Crystal record: PuSi2 (Cmmm)

This crystal was built from PuGa2 (P6/mmm) by replacing Ga by Al, then replacing Al by Si.

Method
We optimised the atoms and lattice with plane-wave PBEsol in our DFT code, keeping the symmetry. We then ran the hybrid HISS (our DFT code) on the result.

Computing times, on virtual CPUs of a shared AMD EPYC server
Method | k-points | One run
PBEsol (our DFT code) | 9×9×9 | 1.9 min on 1 CPU
MS1 (VASP) | 9×9×9 | not given
r2SCAN (VASP) | 9×9×9 | not given
HISS (our DFT code) | 7×7×7 | 9.1 min on 16 CPUs
HSE06 (our DFT code) | 7×7×7 | 11 min on 16 CPUs
One run is the wall time to compute the 6-atom cell from scratch, at fixed geometry with those k-points, plus any analysis of its bands, orbitals and charges, which differs between methods.

The cell's proportions changed by 54% as it relaxed. Several 5f metals to which DFT gives moments, such as δ-Pu and UAl2, really have no magnetic order. Spin-orbit coupling is strong in a 5f shell, and a method leaves it out unless its name or settings say otherwise. Spin-orbit coupling splits 5f bands by about 1 eV, so the gaps, masses and densities of states of a method without it are rough. Energies that count from Pu use its fcc form with parallel spins, and not the stable α phase. PBEsol: Without a Hubbard U, the 5f levels lie too near the Fermi level, and PBEsol's volumes for magnetic 5f compounds are typically 4 to 5% below the measured ones. HISS: A partly filled 5f shell can settle in one of several states, which need not be the lowest, nor the same in every cell. HISS tends to make a metal's bands too wide and its moments too large, so a GGA is often nearer to measurement. HISS is a doubly range-separated hybrid on PBE, with exact exchange only at middle range. The density of states is a broadened average over interpolated bands, and can be 20% or more from the value at the Fermi level itself. Bulk PuSi2 was computed with one antiparallel order, which can lower its symmetry. At its relaxed geometry under PBEsol, the parallel order ends about 145 meV per magnetic atom higher, and no other order was tried. A review of the runs doubts the density of states from PBEsol (our DFT code) and MS1 (VASP), as the average over energy may be far from the value at the Fermi level itself, and can even change the other way.

Structure
The crystal is orthorhombic (Cmmm). Its 6-atom cell in JSON:
{"lattice_angstrom": [[-4.0605, 0.0, 0.0], [2.0303, -3.4434, -3.7995], [2.0303, -3.4434, 3.7995]], "species": ["Si", "Si", "Si", "Si", "Pu", "Pu"], "fractional": [[0.6666, 0.4166, 0.9166], [0.3334, 0.5834, 0.0834], [0.6666, 0.9166, 0.4166], [0.3334, 0.0834, 0.5834], [0.0, 0.0, 0.0], [0.0, 0.5, 0.5]]}

Stability
At 0 K, the machine-learned potential PET-OMat-S finds no imaginary vibration in a supercell of 48 atoms.

Properties
Formation energy (eV/atom): PBEsol gives −0.676
Volume per atom (Å³): PBEsol gives 17.71
Density of states within 0.4 eV of E_F (states/eV per atom): PBEsol gives 1.70, HISS gives 0.38

It has no band gap in PBEsol, and the states at the Fermi level are mainly Pu f. It has none in HISS either.

Experiment
A sample of this composition has been made, with a cell that fits I41/amd (quoted by Nentwich et al., 2020).